Relaxed structures: WMo

In WMo, every W atom was replaced by Ti, Ni, Ru or Ta. Each began in the structure of WMo, and the atoms and the lattice relaxed within its symmetry.

RuMo (P4/mmm), relaxed in PBE (GPAW):
{"group": "P4/mmm", "cell": {"a": 2.778, "c": 3.831}, "sites": [["Mo", "1d", 0.5, 0.5, 0.5], ["Ru", "1a", 0, 0, 0]]}
